Relaxed structures from a DFT study of interstitial Pt in C (Fd-3m)

They can include metastable forms and reference structures, such as a clean host or a free molecule. Learned potentials proposed many of the starting structures, and made any amorphous part.

A periodic cell (C128Pt, net moment 2 μB), relaxed in HSE06:
129
Lattice="7.1195 -7.1195 0 7.1195 0 7.1195 0 -7.1195 7.1195" pbc="T T T"
C 6.662 -5.723 1.22
C 4.879 -4.016 1.316
C 3.098 -2.242 1.323
C 1.368 -0.457 1.253
C 7.693 -8.575 2.049
C 5.655 -6.491 1.966
C 3.973 -4.889 2.213
C 2.222 -3.141 2.221
Pt 6.492 -7.636 3.138
C 4.872 -5.768 3.077
C 3.102 -4.016 3.103
C 6.688 -4.025 3.09
C 1.336 -2.249 3.096
C 4.879 -2.242 3.104
C 3.092 -0.436 3.094
C 7.806 -6.42 3.368
C 7.539 -10.257 4.005
C 9.306 -8.451 4.008
C 3.997 -6.706 3.994
C 2.215 -4.912 3.992
C 5.793 -4.93 4.001
C 3.991 -3.13 3.993
C 5.564 -8.736 4.266
C 7.505 -6.759 4.573
C 3.112 -5.803 4.876
C 10.2 -5.817 4.866
C 1.326 -4.021 4.878
C 4.893 -4.024 4.877
C 8.426 -4.039 4.867
C 3.1 -2.233 4.878
C 6.663 -2.244 4.874
C 4.878 -0.461 4.874
C 6.634 -9.445 4.978
C 4.823 -7.621 4.97
C 8.462 -7.663 5.086
C 6.59 -5.788 5.086
C 7.55 -12.029 5.761
C 5.763 -10.306 5.822
C 9.332 -10.247 5.771
C 3.943 -8.486 5.817
C 11.109 -8.466 5.769
C 2.217 -6.692 5.76
C 9.349 -6.709 5.835
C 4 -4.912 5.769
C 7.537 -4.892 5.835
C 5.775 -3.131 5.769
C 7.546 -8.542 5.875
C 5.708 -6.703 5.874
C 1.334 -5.793 6.635
C 11.989 -5.798 6.638
C 3.117 -4.01 6.643
C 8.44 -2.25 6.646
C 6.666 -0.457 6.639
C 6.656 -11.146 6.66
C 4.868 -9.378 6.69
C 8.443 -9.383 6.699
C 3.094 -7.587 6.665
C 6.644 -7.605 6.724
C 10.231 -7.578 6.676
C 4.863 -5.805 6.698
C 8.443 -5.801 6.702
C 6.662 -4.01 6.681
C 10.21 -4.03 6.663
C 4.888 -2.236 6.651
C 7.558 -13.797 7.51
C 5.768 -11.997 7.5
C 9.351 -12.011 7.513
C 7.554 -10.24 7.542
C 11.122 -10.241 7.548
C 2.225 -8.473 7.518
C 12.895 -8.461 7.526
C 4 -6.69 7.543
C 11.087 -6.688 7.524
C 7.55 -3.146 7.537
C 3.979 -10.256 7.561
C 5.757 -8.485 7.588
C 9.338 -8.472 7.568
C 7.546 -6.698 7.583
C 5.769 -4.907 7.569
C 9.326 -4.912 7.57
C 8.459 -11.076 8.377
C 10.239 -9.347 8.446
C 11.98 -7.547 8.379
C 3.161 -5.787 8.38
C 10.217 -5.799 8.446
C 4.895 -4.011 8.446
C 6.679 -2.258 8.404
C 6.661 -9.367 8.455
C 4.875 -7.583 8.456
C 8.445 -7.584 8.458
C 6.66 -5.801 8.459
C 8.441 -4.023 8.451
C 9.424 -13.771 9.215
C 7.588 -11.925 9.207
C 11.128 -12.022 9.318
C 5.77 -10.256 9.337
C 12.895 -10.252 9.343
C 9.343 -10.23 9.317
C 3.98 -8.47 9.339
C 7.551 -8.474 9.34
C 11.119 -8.461 9.341
C 5.767 -6.693 9.341
C 9.333 -6.692 9.341
C 7.55 -4.912 9.342
C 8.644 -12.708 9.947
C 10.235 -11.129 10.215
C 8.447 -9.36 10.22
C 6.661 -7.583 10.225
C 10.228 -7.584 10.226
C 4.882 -5.799 10.22
C 8.445 -5.801 10.226
C 6.661 -4.022 10.229
C 11.958 -9.419 10.267
C 11.103 -13.809 11.105
C 9.359 -11.998 11.064
C 12.885 -12.036 11.112
C 7.553 -10.254 11.105
C 11.075 -10.287 11.109
C 5.768 -8.473 11.11
C 9.33 -8.475 11.112
C 7.551 -6.692 11.11
C 11.986 -11.164 12.008
C 10.202 -9.378 12.007
C 8.445 -7.582 11.994
C 6.662 -5.801 11.994
C 12.886 -13.809 12.876
C 11.088 -12.044 12.88
C 9.315 -10.269 12.883
C 7.551 -8.473 12.878

A periodic cell (C128Pt, charge -1, net moment 1 μB), relaxed in HSE06:
129
Lattice="7.1195 -7.1195 0 7.1195 0 7.1195 0 -7.1195 7.1195" pbc="T T T"
C 4.869 -3.915 1.23
C 6.663 -5.77 1.333
C 3.098 -2.176 1.288
C 1.328 -0.425 1.314
C 3.889 -4.694 2.074
C 7.59 -8.494 2.188
C 5.859 -6.795 2.22
C 2.16 -3.055 2.167
C 6.743 -7.701 3.038
C 3.005 -3.876 3.002
C 4.871 -2.113 3.027
C 8.407 -5.763 3.108
C 1.331 -2.213 3.085
C 3.099 -0.409 3.09
C 5.277 -6.31 3.463
Pt 5.097 -4.496 3.6
C 3.891 -2.937 3.822
C 7.542 -6.783 3.941
C 7.574 -10.241 3.984
C 5.78 -8.545 3.989
C 9.334 -8.43 3.986
C 2.241 -4.862 3.963
C 4.018 -6.81 4.051
C 6.305 -6.279 4.589
C 6.681 -9.379 4.877
C 4.809 -7.743 4.947
C 8.444 -7.566 4.868
C 3.158 -5.777 4.874
C 10.212 -5.762 4.872
C 1.354 -4 4.871
C 8.467 -3.916 4.864
C 3.123 -2.192 4.855
C 6.661 -2.189 4.875
C 4.887 -0.414 4.874
C 6.386 -4.966 5.046
C 5.23 -4.238 5.412
C 9.373 -10.229 5.749
C 7.571 -12.001 5.763
C 5.779 -10.244 5.767
C 3.953 -8.524 5.793
C 7.569 -8.468 5.759
C 11.121 -8.423 5.764
C 5.689 -6.876 5.79
C 2.228 -6.654 5.761
C 9.312 -6.643 5.752
C 7.567 -4.668 5.806
C 4.025 -4.945 5.886
C 5.837 -3.025 5.915
C 4.881 -9.344 6.647
C 8.476 -9.339 6.637
C 6.669 -7.591 6.648
C 8.407 -5.736 6.616
C 10.218 -3.977 6.635
C 6.678 -11.119 6.654
C 3.105 -7.558 6.657
C 10.227 -7.531 6.655
C 4.883 -5.861 6.719
C 1.34 -5.766 6.653
C 12.007 -5.764 6.656
C 3.132 -3.999 6.671
C 4.89 -2.174 6.69
C 8.454 -2.182 6.658
C 6.668 -0.415 6.658
C 6.747 -3.872 6.793
C 7.557 -13.767 7.547
C 5.766 -11.993 7.546
C 9.351 -11.994 7.54
C 3.99 -10.186 7.5
C 7.578 -10.211 7.52
C 2.214 -8.413 7.534
C 5.784 -8.432 7.524
C 9.349 -8.432 7.537
C 7.548 -6.645 7.519
C 9.318 -4.867 7.521
C 11.126 -10.216 7.557
C 12.899 -8.423 7.562
C 3.993 -6.685 7.575
C 11.125 -6.644 7.557
C 5.807 -4.888 7.584
C 7.592 -3.049 7.607
C 8.475 -11.108 8.408
C 6.695 -9.265 8.369
C 10.237 -9.329 8.435
C 4.89 -7.538 8.427
C 8.468 -7.521 8.417
C 3.103 -5.772 8.445
C 6.682 -5.77 8.447
C 10.236 -5.735 8.427
C 4.895 -4.001 8.444
C 8.447 -3.968 8.433
C 6.682 -2.207 8.45
C 12.018 -7.558 8.45
C 5.823 -10.099 9.212
C 9.317 -13.764 9.335
C 7.573 -11.967 9.296
C 11.112 -12.003 9.33
C 9.344 -10.211 9.317
C 12.904 -10.238 9.327
C 11.125 -8.455 9.326
C 3.992 -8.384 9.286
C 7.575 -8.399 9.299
C 5.781 -6.654 9.326
C 9.364 -6.639 9.322
C 7.572 -4.88 9.327
C 6.825 -10.914 10.023
C 10.216 -11.117 10.213
C 12.007 -9.375 10.212
C 8.472 -9.282 10.199
C 10.245 -7.564 10.215
C 6.678 -7.533 10.21
C 4.888 -5.768 10.217
C 8.47 -5.762 10.215
C 6.679 -4.003 10.217
C 11.108 -13.767 11.104
C 9.311 -11.992 11.113
C 12.9 -12.005 11.105
C 7.584 -10.153 11.063
C 11.106 -10.243 11.104
C 5.767 -8.415 11.094
C 9.346 -8.428 11.095
C 7.569 -6.649 11.1
C 12.006 -11.124 11.994
C 10.213 -9.349 11.994
C 8.459 -7.537 11.989
C 6.677 -5.767 11.994
C 12.897 -13.768 12.884
C 11.107 -12 12.881
C 9.337 -10.196 12.871
C 7.558 -8.418 12.879

A periodic cell (C128Pt, charge -2), relaxed in HSE06:
129
Lattice="7.1195 -7.1195 0 7.1195 0 7.1195 0 -7.1195 7.1195" pbc="T T T"
C 4.872 -3.912 1.23
C 6.66 -5.767 1.338
C 3.098 -2.177 1.29
C 1.325 -0.425 1.315
C 3.901 -4.696 2.077
C 7.589 -8.493 2.191
C 5.851 -6.789 2.227
C 2.167 -3.059 2.171
C 6.739 -7.698 3.04
C 3.019 -3.882 3.008
C 4.873 -2.109 3.02
C 8.402 -5.758 3.106
C 1.333 -2.214 3.085
C 3.098 -0.407 3.088
C 5.261 -6.318 3.475
Pt 5.107 -4.499 3.609
C 3.902 -2.935 3.818
C 7.536 -6.779 3.942
C 7.576 -10.242 3.985
C 5.779 -8.545 3.99
C 9.335 -8.43 3.986
C 2.246 -4.865 3.967
C 4.014 -6.818 4.06
C 6.297 -6.278 4.592
C 3.128 -2.194 4.849
C 6.681 -9.38 4.877
C 8.442 -7.563 4.866
C 3.154 -5.786 4.881
C 10.211 -5.76 4.871
C 1.357 -4.003 4.871
C 8.464 -3.914 4.861
C 6.659 -2.192 4.873
C 4.888 -0.414 4.872
C 4.804 -7.749 4.952
C 6.382 -4.966 5.052
C 5.224 -4.253 5.423
C 9.377 -10.23 5.747
C 7.571 -12.001 5.763
C 5.78 -10.244 5.768
C 3.951 -8.528 5.798
C 7.57 -8.467 5.758
C 11.121 -8.424 5.762
C 5.684 -6.878 5.789
C 2.217 -6.661 5.768
C 9.311 -6.642 5.752
C 7.564 -4.665 5.801
C 4.022 -4.954 5.887
C 5.833 -3.03 5.91
C 4.881 -9.345 6.649
C 8.478 -9.34 6.635
C 6.667 -7.589 6.646
C 8.407 -5.733 6.616
C 10.217 -3.976 6.635
C 6.679 -11.119 6.654
C 3.099 -7.562 6.66
C 10.227 -7.531 6.654
C 4.877 -5.867 6.722
C 1.337 -5.769 6.657
C 12.008 -5.762 6.657
C 3.135 -4.005 6.667
C 4.891 -2.175 6.687
C 8.451 -2.183 6.657
C 6.667 -0.416 6.659
C 6.744 -3.873 6.792
C 5.767 -11.99 7.547
C 9.355 -11.994 7.534
C 3.992 -10.188 7.5
C 7.58 -10.211 7.518
C 2.21 -8.416 7.537
C 5.786 -8.429 7.521
C 9.349 -8.432 7.536
C 7.549 -6.644 7.518
C 9.319 -4.868 7.521
C 7.551 -13.764 7.553
C 11.127 -10.217 7.554
C 12.897 -8.422 7.562
C 3.989 -6.689 7.576
C 11.125 -6.643 7.558
C 5.807 -4.89 7.584
C 7.59 -3.051 7.607
C 8.481 -11.112 8.402
C 6.694 -9.262 8.365
C 10.239 -9.33 8.435
C 4.89 -7.538 8.424
C 8.469 -7.519 8.418
C 3.1 -5.773 8.443
C 6.682 -5.769 8.447
C 10.24 -5.73 8.43
C 4.895 -4.002 8.443
C 8.449 -3.967 8.435
C 12.019 -7.556 8.453
C 6.682 -2.207 8.45
C 5.83 -10.097 9.212
C 9.313 -13.762 9.336
C 11.111 -12.003 9.328
C 7.573 -11.948 9.294
C 9.345 -10.21 9.315
C 12.903 -10.239 9.327
C 11.125 -8.454 9.327
C 3.994 -8.38 9.284
C 7.577 -8.398 9.299
C 5.782 -6.654 9.324
C 9.368 -6.637 9.323
C 7.575 -4.881 9.328
C 6.862 -10.879 9.993
C 10.215 -11.117 10.212
C 12.007 -9.374 10.213
C 8.477 -9.276 10.203
C 10.247 -7.563 10.22
C 6.678 -7.532 10.21
C 4.888 -5.768 10.215
C 8.473 -5.761 10.217
C 6.68 -4.003 10.217
C 7.587 -10.149 11.045
C 11.107 -13.767 11.104
C 9.307 -11.992 11.112
C 12.9 -12.005 11.105
C 11.104 -10.243 11.103
C 5.768 -8.416 11.091
C 9.349 -8.422 11.095
C 7.569 -6.65 11.101
C 12.005 -11.123 11.993
C 10.211 -9.349 11.995
C 8.454 -7.54 11.992
C 6.678 -5.767 11.994
C 12.896 -13.769 12.885
C 11.107 -12 12.881
C 9.334 -10.197 12.869
C 7.552 -8.423 12.878

A periodic cell (C128Pt, charge +4), relaxed in HSE06:
129
Lattice="7.1195 -7.1195 0 7.1195 0 7.1195 0 -7.1195 7.1195" pbc="T T T"
C 6.691 -5.777 1.338
C 4.917 -3.998 1.338
C 3.092 -2.248 1.333
C 1.338 -0.439 1.332
C 7.57 -8.446 2.222
C 5.795 -6.663 2.218
C 4.011 -4.882 2.221
C 2.209 -3.13 2.237
C 3.833 -1.53 2.419
C 6.687 -7.552 3.103
C 4.906 -5.768 3.1
C 8.478 -5.786 3.118
C 3.122 -3.999 3.12
C 1.336 -2.217 3.117
C 6.709 -4.037 3.159
C 4.898 -2.268 3.188
C 3.09 -0.458 3.171
C 7.575 -10.219 4
C 9.326 -8.466 4.04
C 5.791 -8.44 3.979
C 7.579 -6.668 3.993
C 4.004 -6.65 3.971
C 2.232 -4.873 4.003
C 5.792 -4.889 4.005
C 4 -3.132 4.049
C 4.886 -7.536 4.835
C 6.687 -9.332 4.866
C 8.471 -7.551 4.891
C 3.118 -5.759 4.871
C 6.694 -5.75 4.859
C 10.25 -5.78 4.908
C 1.342 -3.985 4.9
C 4.909 -3.99 4.896
C 8.476 -4.007 4.907
C 3.119 -2.219 4.921
C 6.696 -2.223 4.915
C 4.912 -0.439 4.923
C 5.802 -10.242 5.737
C 3.943 -8.436 5.678
C 7.592 -8.447 5.74
C 2.194 -6.635 5.744
C 5.779 -6.603 5.686
C 3.998 -4.84 5.742
C 7.572 -11.985 5.799
C 9.343 -10.216 5.795
C 11.134 -8.447 5.803
C 9.358 -6.671 5.792
C 7.576 -4.888 5.785
C 5.795 -3.105 5.794
C 4.784 -9.365 6.496
C 6.705 -7.463 6.509
C 3.071 -7.558 6.604
C 4.895 -5.721 6.6
C 6.681 -11.104 6.697
C 8.464 -9.325 6.693
C 10.249 -7.554 6.685
C 1.334 -5.768 6.671
C 8.469 -5.779 6.674
C 12.028 -5.773 6.684
C 3.126 -3.98 6.669
C 6.691 -3.994 6.674
C 10.243 -4.002 6.672
C 4.91 -2.215 6.683
C 8.463 -2.22 6.674
C 6.688 -0.435 6.683
C 5.705 -8.402 6.986
C 3.809 -6.474 7.285
C 9.347 -11.992 7.534
C 7.572 -13.783 7.567
C 5.798 -12.004 7.573
C 7.636 -10.274 7.593
C 4.012 -10.226 7.555
C 11.137 -10.22 7.566
C 2.216 -8.441 7.562
C 9.362 -8.445 7.574
C 12.916 -8.443 7.569
C 7.575 -6.674 7.565
C 11.136 -6.663 7.569
C 5.789 -4.869 7.563
C 9.355 -4.888 7.565
C 7.574 -3.104 7.566
C 6.077 -8.718 8.152
C 8.47 -3.993 8.448
C 8.509 -11.151 8.474
C 10.255 -9.337 8.458
C 8.479 -7.565 8.466
C 12.028 -7.553 8.453
Pt 4.821 -7.419 8.54
C 3.128 -5.782 8.459
C 10.247 -5.772 8.452
C 6.728 -5.737 8.46
C 4.913 -3.987 8.452
C 6.687 -2.214 8.452
C 6.918 -9.522 8.703
C 9.345 -13.809 9.346
C 11.16 -11.995 9.345
C 12.918 -10.219 9.341
C 11.138 -8.442 9.338
C 9.36 -6.657 9.342
C 7.59 -12.027 9.353
C 5.784 -10.31 9.444
C 9.384 -10.237 9.356
C 7.61 -4.851 9.357
C 7.686 -8.442 9.461
C 6.034 -6.465 9.573
C 10.261 -11.127 10.237
C 12.026 -9.334 10.222
C 10.245 -7.551 10.221
C 8.479 -5.764 10.242
C 6.694 -3.98 10.236
C 8.524 -9.352 10.288
C 6.75 -7.554 10.316
C 4.925 -5.743 10.293
C 9.366 -12.016 11.128
C 11.137 -10.228 11.11
C 9.367 -8.443 11.128
C 11.144 -13.797 11.16
C 12.946 -11.97 11.165
C 7.592 -10.238 11.153
C 5.799 -8.448 11.165
C 7.613 -6.638 11.177
C 12.017 -11.12 12.008
C 10.22 -9.342 11.974
C 8.469 -7.56 12.02
C 6.696 -5.762 12.046
C 12.919 -13.781 12.923
C 11.138 -12.009 12.911
C 9.354 -10.228 12.903
C 7.576 -8.443 12.915

A periodic cell (C128Pt, charge -4), relaxed in HSE06:
129
Lattice="7.1195 -7.1195 0 7.1195 0 7.1195 0 -7.1195 7.1195" pbc="T T T"
C 4.859 -3.921 1.22
C 6.654 -5.767 1.339
C 3.102 -2.173 1.287
C 1.327 -0.421 1.314
C 3.844 -4.707 1.971
C 7.586 -8.487 2.19
C 5.847 -6.774 2.233
C 2.157 -3.053 2.165
C 6.738 -7.692 3.037
C 2.989 -3.898 2.991
C 4.863 -2.098 3.023
C 8.4 -5.76 3.111
C 1.33 -2.206 3.084
C 3.098 -0.401 3.087
C 5.29 -6.275 3.479
Pt 4.863 -4.478 3.594
C 3.852 -2.859 3.799
C 7.546 -6.785 3.933
C 7.575 -10.238 3.984
C 5.78 -8.537 3.987
C 9.327 -8.417 3.991
C 2.224 -4.867 3.964
C 4.036 -6.807 4.054
C 6.334 -6.244 4.568
C 3.114 -2.177 4.848
C 6.681 -9.374 4.876
C 4.812 -7.74 4.945
C 8.439 -7.555 4.865
C 3.165 -5.771 4.876
C 10.216 -5.762 4.874
C 1.35 -4.003 4.869
C 8.485 -3.928 4.887
C 6.666 -2.203 4.881
C 4.89 -0.42 4.874
C 6.488 -5.005 5.145
C 5.31 -4.252 5.355
C 9.378 -10.23 5.748
C 7.569 -12 5.765
C 5.781 -10.239 5.766
C 3.957 -8.516 5.79
C 7.572 -8.463 5.759
C 11.12 -8.43 5.765
C 5.704 -6.862 5.759
C 2.214 -6.661 5.77
C 9.317 -6.642 5.759
C 4.053 -4.944 5.885
C 7.609 -4.701 5.872
C 5.853 -3.047 5.894
C 4.882 -9.334 6.643
C 8.476 -9.345 6.638
C 6.671 -7.578 6.639
C 8.439 -5.733 6.646
C 10.225 -3.974 6.635
C 6.675 -11.12 6.654
C 3.102 -7.556 6.657
C 10.232 -7.54 6.651
C 4.885 -5.857 6.706
C 1.336 -5.77 6.658
C 12.008 -5.766 6.655
C 3.148 -4.008 6.662
C 4.899 -2.188 6.679
C 8.459 -2.182 6.659
C 6.67 -0.419 6.659
C 6.761 -3.879 6.806
C 5.764 -11.991 7.545
C 9.353 -11.991 7.535
C 3.998 -10.18 7.492
C 7.574 -10.214 7.527
C 2.216 -8.412 7.535
C 5.788 -8.427 7.521
C 9.349 -8.438 7.538
C 11.12 -6.653 7.548
C 7.556 -6.646 7.521
C 9.328 -4.878 7.519
C 7.549 -13.76 7.554
C 11.131 -10.22 7.552
C 12.898 -8.425 7.56
C 3.996 -6.68 7.563
C 5.817 -4.887 7.573
C 7.594 -3.048 7.611
C 8.467 -11.115 8.417
C 6.685 -9.278 8.379
C 10.239 -9.334 8.437
C 4.889 -7.53 8.416
C 8.464 -7.531 8.424
C 3.102 -5.77 8.44
C 6.686 -5.768 8.443
C 10.226 -5.738 8.396
C 4.899 -4.005 8.441
C 8.451 -3.965 8.432
C 12.02 -7.551 8.454
C 6.685 -2.205 8.451
C 5.809 -10.124 9.237
C 9.315 -13.754 9.335
C 7.544 -11.951 9.322
C 11.112 -12.001 9.328
C 9.338 -10.215 9.321
C 12.904 -10.237 9.325
C 11.126 -8.452 9.327
C 3.998 -8.37 9.278
C 7.572 -8.414 9.306
C 5.785 -6.654 9.321
C 9.365 -6.645 9.32
C 7.576 -4.881 9.326
C 6.793 -10.937 10.059
C 10.215 -11.12 10.215
C 12.009 -9.372 10.211
C 8.465 -9.298 10.213
C 10.252 -7.559 10.222
C 6.676 -7.539 10.212
C 4.89 -5.768 10.214
C 8.466 -5.767 10.217
C 6.682 -4.002 10.215
C 11.11 -13.767 11.105
C 9.309 -11.992 11.121
C 12.902 -12.004 11.104
C 7.567 -10.189 11.072
C 11.107 -10.241 11.103
C 5.769 -8.423 11.093
C 9.348 -8.426 11.097
C 7.567 -6.655 11.099
C 12.008 -11.122 11.992
C 10.217 -9.343 11.998
C 8.456 -7.541 11.995
C 6.679 -5.77 11.994
C 12.897 -13.772 12.884
C 11.11 -12 12.88
C 9.35 -10.193 12.871
C 7.557 -8.427 12.876

A periodic cell (C128Pt, charge -3, net moment 1 μB), relaxed in HSE06:
129
Lattice="7.1195 -7.1195 0 7.1195 0 7.1195 0 -7.1195 7.1195" pbc="T T T"
C 4.863 -3.919 1.228
C 6.658 -5.767 1.338
C 3.098 -2.175 1.287
C 1.327 -0.423 1.314
C 3.863 -4.702 2.03
C 7.586 -8.489 2.191
C 5.852 -6.781 2.229
C 2.156 -3.054 2.167
C 6.739 -7.694 3.039
C 2.992 -3.884 2.999
C 4.863 -2.108 3.021
C 8.403 -5.76 3.108
C 1.329 -2.208 3.084
C 3.098 -0.404 3.087
C 5.282 -6.292 3.475
Pt 4.977 -4.485 3.587
C 3.867 -2.903 3.804
C 7.542 -6.78 3.938
C 7.574 -10.239 3.985
C 5.779 -8.54 3.989
C 9.33 -8.423 3.989
C 2.232 -4.864 3.965
C 4.026 -6.809 4.054
C 6.318 -6.258 4.58
C 3.119 -2.187 4.846
C 6.681 -9.377 4.876
C 4.808 -7.742 4.946
C 8.44 -7.558 4.866
C 3.163 -5.774 4.873
C 10.214 -5.762 4.873
C 1.351 -4.003 4.871
C 8.474 -3.925 4.877
C 6.663 -2.198 4.878
C 4.888 -0.418 4.873
C 6.443 -4.988 5.11
C 5.278 -4.249 5.391
C 9.377 -10.23 5.747
C 7.568 -12.001 5.764
C 5.78 -10.241 5.767
C 3.955 -8.521 5.793
C 7.571 -8.465 5.759
C 11.121 -8.429 5.763
C 5.694 -6.871 5.774
C 2.217 -6.66 5.766
C 9.315 -6.643 5.757
C 7.594 -4.687 5.847
C 4.046 -4.944 5.876
C 5.848 -3.038 5.905
C 4.881 -9.34 6.646
C 8.477 -9.343 6.637
C 6.67 -7.583 6.643
C 8.426 -5.733 6.636
C 10.222 -3.975 6.636
C 6.676 -11.119 6.655
C 3.101 -7.558 6.657
C 10.23 -7.536 6.653
C 4.883 -5.86 6.711
C 1.338 -5.769 6.655
C 12.008 -5.765 6.656
C 3.144 -4.005 6.661
C 4.897 -2.183 6.683
C 8.455 -2.182 6.659
C 6.669 -0.417 6.659
C 6.756 -3.875 6.803
C 5.764 -11.991 7.547
C 9.357 -11.993 7.532
C 3.995 -10.184 7.497
C 7.577 -10.213 7.522
C 2.213 -8.413 7.535
C 5.787 -8.428 7.52
C 9.349 -8.436 7.538
C 7.553 -6.646 7.522
C 9.324 -4.874 7.523
C 7.552 -13.762 7.552
C 11.13 -10.219 7.552
C 12.898 -8.423 7.561
C 3.994 -6.684 7.567
C 11.122 -6.647 7.554
C 5.812 -4.888 7.58
C 7.593 -3.049 7.611
C 8.475 -11.114 8.408
C 6.689 -9.271 8.372
C 10.24 -9.333 8.435
C 4.89 -7.534 8.419
C 8.466 -7.526 8.423
C 3.103 -5.771 8.439
C 6.683 -5.769 8.446
C 10.23 -5.732 8.415
C 4.897 -4.003 8.442
C 8.449 -3.966 8.434
C 12.02 -7.553 8.454
C 6.684 -2.205 8.451
C 5.82 -10.112 9.225
C 9.315 -13.758 9.334
C 7.56 -11.95 9.307
C 11.112 -12.002 9.328
C 9.342 -10.213 9.318
C 12.904 -10.237 9.326
C 11.126 -8.453 9.327
C 3.995 -8.375 9.281
C 7.573 -8.408 9.303
C 5.782 -6.655 9.323
C 9.366 -6.641 9.322
C 7.574 -4.881 9.328
C 6.829 -10.91 10.026
C 10.215 -11.119 10.213
C 12.008 -9.373 10.212
C 8.47 -9.29 10.208
C 10.251 -7.56 10.22
C 6.676 -7.538 10.211
C 4.888 -5.769 10.215
C 8.467 -5.764 10.217
C 6.68 -4.002 10.217
C 11.108 -13.768 11.105
C 9.309 -11.993 11.117
C 12.901 -12.005 11.104
C 7.577 -10.171 11.06
C 11.105 -10.242 11.103
C 5.766 -8.423 11.093
C 9.349 -8.425 11.096
C 7.567 -6.654 11.1
C 12.006 -11.123 11.993
C 10.213 -9.346 11.997
C 8.456 -7.541 11.993
C 6.677 -5.769 11.994
C 12.896 -13.771 12.885
C 11.108 -12 12.881
C 9.341 -10.196 12.871
C 7.555 -8.424 12.877

A periodic cell (C128Pt, charge +3, net moment 1 μB), relaxed in HSE06:
129
Lattice="7.1195 -7.1195 0 7.1195 0 7.1195 0 -7.1195 7.1195" pbc="T T T"
C 6.697 -5.808 1.348
C 4.909 -4.037 1.342
C 3.139 -2.256 1.342
C 1.374 -0.474 1.353
C 4.019 -4.924 2.229
C 2.243 -3.141 2.228
C 7.605 -8.471 2.256
C 5.81 -6.679 2.259
C 6.691 -7.594 3.133
C 4.903 -5.816 3.121
C 8.474 -5.825 3.131
C 3.13 -4.034 3.117
C 6.697 -4.043 3.114
C 1.343 -2.259 3.115
C 4.918 -2.245 3.114
C 3.149 -0.486 3.131
C 7.568 -10.264 4.009
C 5.795 -8.486 4.016
C 9.314 -8.487 3.995
C 4.02 -6.708 4.013
C 7.573 -6.71 4.015
C 5.81 -4.954 3.984
C 2.241 -4.924 4.01
C 4.012 -3.141 4.012
C 6.769 -2.263 4.84
C 6.68 -9.378 4.902
C 4.909 -7.597 4.903
C 8.443 -7.597 4.902
C 3.132 -5.819 4.898
C 6.691 -5.828 4.899
C 10.269 -5.824 4.911
C 1.32 -4.058 4.897
C 4.911 -4.069 4.866
C 8.494 -4.047 4.899
C 2.965 -2.349 4.879
C 4.67 -1.094 5.514
C 5.996 -3.31 5.575
C 7.586 -12.035 5.793
C 5.794 -10.266 5.793
C 9.268 -10.33 5.803
C 4.022 -8.487 5.793
C 7.556 -8.491 5.797
C 2.249 -6.706 5.792
C 5.795 -6.711 5.791
C 9.314 -6.69 5.79
C 7.606 -4.951 5.775
C 4.015 -4.944 5.799
C 10.602 -8.557 5.857
C 6.68 -11.158 6.683
C 4.91 -9.376 6.682
C 8.418 -9.395 6.7
C 3.138 -7.597 6.681
C 6.68 -7.597 6.684
C 1.355 -5.82 6.68
C 4.907 -5.825 6.681
C 8.462 -5.81 6.685
C 12.04 -5.807 6.67
C 3.057 -4.103 6.694
C 6.732 -4.063 6.666
C 10.258 -4.036 6.681
C 8.493 -2.253 6.678
C 6.769 -0.415 6.686
C 10.088 -7.574 6.771
Pt 4.944 -2.375 6.795
C 7.626 -13.795 7.589
C 9.319 -12.092 7.591
C 5.798 -12.044 7.576
C 4.023 -10.266 7.572
C 7.55 -10.278 7.584
C 2.254 -8.484 7.574
C 5.794 -8.488 7.572
C 9.269 -8.5 7.634
C 4.019 -6.712 7.574
C 7.568 -6.704 7.57
C 11.133 -6.707 7.564
C 5.791 -4.936 7.562
C 9.362 -4.923 7.566
C 7.605 -3.135 7.56
C 13.114 -8.27 7.732
C 10.87 -10.499 7.805
C 8.448 -11.169 8.475
C 6.68 -9.378 8.464
C 10.176 -9.39 8.528
C 4.914 -7.594 8.457
C 8.44 -7.592 8.483
C 12.03 -7.562 8.493
C 3.128 -5.836 8.473
C 6.693 -5.808 8.451
C 10.25 -5.812 8.458
C 4.893 -4.075 8.501
C 8.479 -4.032 8.457
C 6.733 -2.239 8.488
C 4.026 -8.485 9.349
C 7.585 -8.488 9.342
C 5.807 -6.694 9.33
C 9.361 -6.705 9.349
C 7.583 -4.917 9.342
C 9.369 -13.835 9.368
C 7.577 -12.053 9.358
C 11.129 -12.07 9.376
C 5.797 -10.271 9.35
C 9.318 -10.285 9.398
C 12.911 -10.256 9.361
C 11.135 -8.495 9.368
C 8.474 -9.375 10.245
C 12.027 -9.375 10.25
C 6.741 -7.577 10.191
C 10.252 -7.593 10.243
C 4.918 -5.789 10.214
C 8.485 -5.806 10.231
C 6.693 -4.026 10.232
C 10.247 -11.166 10.261
C 5.907 -8.489 11.031
C 11.171 -13.774 11.081
C 9.369 -12.061 11.14
C 12.927 -12.024 11.12
C 7.626 -10.283 11.1
C 11.139 -10.268 11.137
C 9.368 -8.487 11.131
C 7.609 -6.691 11.116
C 5.152 -7.368 11.803
C 12.034 -11.151 12.02
C 10.257 -9.376 12.022
C 8.491 -7.589 12.014
C 6.744 -5.763 12.004
C 13.03 -13.722 12.91
C 11.146 -12.043 12.91
C 9.374 -10.268 12.909
C 7.616 -8.482 12.907
